Relaxed structures: PtPdSn4

In PtPdSn4, one Pt atom in 4 was replaced by Cu, Ag or Au. All runs used one cell of 24 atoms, in which the atoms and the lattice relaxed.

PtPdSn4 (P4/mmm), relaxed in HSEsol:
{"group": "P4/mmm", "cell": {"a": 4.533, "c": 6.415}, "sites": [["Pd", "1a", 0, 0, 0], ["Pt", "1d", 0.5, 0.5, 0.5], ["Sn", "4i", 0, 0.5, 0.2494]]}

PtPdSn4 (P4/mmm), relaxed in HSE06:
{"group": "P4/mmm", "cell": {"a": 4.576, "c": 6.475}, "sites": [["Pd", "1a", 0, 0, 0], ["Pt", "1d", 0.5, 0.5, 0.5], ["Sn", "4i", 0, 0.5, 0.2497]]}

Cu substituting for Pt in PtPdSn4 (P4/mmm), 1 in 4, relaxed in r2SCAN:
{"group": "I4/mmm", "cell": {"a": 9.154, "c": 12.961}, "sites": [["Cu", "2b", 0, 0, 0.5], ["Pd", "8f", 0.25, 0.25, 0.25], ["Pt", "2a", 0, 0, 0], ["Pt", "4c", 0, 0.5, 0], ["Sn", "16n", 0, 0.2478, 0.3759], ["Sn", "16n", 0, 0.2505, 0.1255]]}

Cu substituting for Pt in PtPdSn4 (P4/mmm), 1 in 4, relaxed in PBEsol:
{"group": "I4/mmm", "cell": {"a": 9.109, "c": 12.894}, "sites": [["Cu", "2b", 0, 0, 0.5], ["Pd", "8f", 0.25, 0.25, 0.25], ["Pt", "2a", 0, 0, 0], ["Pt", "4c", 0, 0.5, 0], ["Sn", "16n", 0, 0.2476, 0.3758], ["Sn", "16n", 0, 0.2506, 0.1257]]}

Cu substituting for Pt in PtPdSn4 (P4/mmm), 1 in 4, relaxed in HSEsol:
{"group": "I4/mmm", "cell": {"a": 9.056, "c": 12.817}, "sites": [["Cu", "2b", 0, 0, 0.5], ["Pd", "8f", 0.25, 0.25, 0.25], ["Pt", "2a", 0, 0, 0], ["Pt", "4c", 0, 0.5, 0], ["Sn", "16n", 0, 0.248, 0.3756], ["Sn", "16n", 0, 0.2504, 0.1256]]}

Cu substituting for Pt in PtPdSn4 (P4/mmm), 1 in 4, relaxed in HSE06:
{"group": "I4/mmm", "cell": {"a": 9.144, "c": 12.945}, "sites": [["Cu", "2b", 0, 0, 0.5], ["Pd", "8f", 0.25, 0.25, 0.25], ["Pt", "2a", 0, 0, 0], ["Pt", "4c", 0, 0.5, 0], ["Sn", "16n", 0, 0.2484, 0.3755], ["Sn", "16n", 0, 0.2504, 0.1254]]}

Ag substituting for Pt in PtPdSn4 (P4/mmm), 1 in 4, relaxed in r2SCAN:
{"group": "I4/mmm", "cell": {"a": 9.212, "c": 13.027}, "sites": [["Ag", "2a", 0, 0, 0], ["Pd", "8f", 0.25, 0.25, 0.25], ["Pt", "2b", 0, 0, 0.5], ["Pt", "4c", 0, 0.5, 0], ["Sn", "16n", 0, 0.2495, 0.3751], ["Sn", "16n", 0, 0.2542, 0.1273]]}

Ag substituting for Pt in PtPdSn4 (P4/mmm), 1 in 4, relaxed in PBEsol:
{"group": "I4/mmm", "cell": {"a": 9.161, "c": 12.957}, "sites": [["Ag", "2b", 0, 0, 0.5], ["Pd", "8f", 0.25, 0.25, 0.25], ["Pt", "2a", 0, 0, 0], ["Pt", "4c", 0, 0.5, 0], ["Sn", "16n", 0, 0.2496, 0.1251], ["Sn", "16n", 0, 0.2538, 0.3727]]}

Ag substituting for Pt in PtPdSn4 (P4/mmm), 1 in 4, relaxed in HSEsol:
{"group": "I4/mmm", "cell": {"a": 9.109, "c": 12.876}, "sites": [["Ag", "2a", 0, 0, 0], ["Pd", "8f", 0.25, 0.25, 0.25], ["Pt", "2b", 0, 0, 0.5], ["Pt", "4c", 0, 0.5, 0], ["Sn", "16n", 0, 0.2494, 0.375], ["Sn", "16n", 0, 0.2539, 0.1274]]}

Ag substituting for Pt in PtPdSn4 (P4/mmm), 1 in 4, relaxed in HSE06:
{"group": "I4/mmm", "cell": {"a": 9.199, "c": 13.007}, "sites": [["Ag", "2a", 0, 0, 0], ["Pd", "8f", 0.25, 0.25, 0.25], ["Pt", "2b", 0, 0, 0.5], ["Pt", "4c", 0, 0.5, 0], ["Sn", "16n", 0, 0.2494, 0.3752], ["Sn", "16n", 0, 0.2547, 0.1276]]}

Au substituting for Pt in PtPdSn4 (P4/mmm), 1 in 4, relaxed in r2SCAN:
{"group": "I4/mmm", "cell": {"a": 9.211, "c": 13.029}, "sites": [["Au", "2b", 0, 0, 0.5], ["Pd", "8f", 0.25, 0.25, 0.25], ["Pt", "2a", 0, 0, 0], ["Pt", "4c", 0, 0.5, 0], ["Sn", "16n", 0, 0.2492, 0.1247], ["Sn", "16n", 0, 0.2545, 0.3725]]}

Au substituting for Pt in PtPdSn4 (P4/mmm), 1 in 4, relaxed in PBEsol:
{"group": "I4/mmm", "cell": {"a": 9.163, "c": 12.959}, "sites": [["Au", "2b", 0, 0, 0.5], ["Pd", "8f", 0.25, 0.25, 0.25], ["Pt", "2a", 0, 0, 0], ["Pt", "4c", 0, 0.5, 0], ["Sn", "16n", 0, 0.2493, 0.1249], ["Sn", "16n", 0, 0.2543, 0.3724]]}

Au substituting for Pt in PtPdSn4 (P4/mmm), 1 in 4, relaxed in HSEsol:
{"group": "I4/mmm", "cell": {"a": 9.109, "c": 12.885}, "sites": [["Au", "2b", 0, 0, 0.5], ["Pd", "8f", 0.25, 0.25, 0.25], ["Pt", "2a", 0, 0, 0], ["Pt", "4c", 0, 0.5, 0], ["Sn", "16n", 0, 0.2492, 0.1249], ["Sn", "16n", 0, 0.2544, 0.3723]]}

Au substituting for Pt in PtPdSn4 (P4/mmm), 1 in 4, relaxed in HSE06:
{"group": "I4/mmm", "cell": {"a": 9.199, "c": 13.007}, "sites": [["Au", "2a", 0, 0, 0], ["Pd", "8f", 0.25, 0.25, 0.25], ["Pt", "2b", 0, 0, 0.5], ["Pt", "4c", 0, 0.5, 0], ["Sn", "16n", 0, 0.2491, 0.3753], ["Sn", "16n", 0, 0.2547, 0.1276]]}
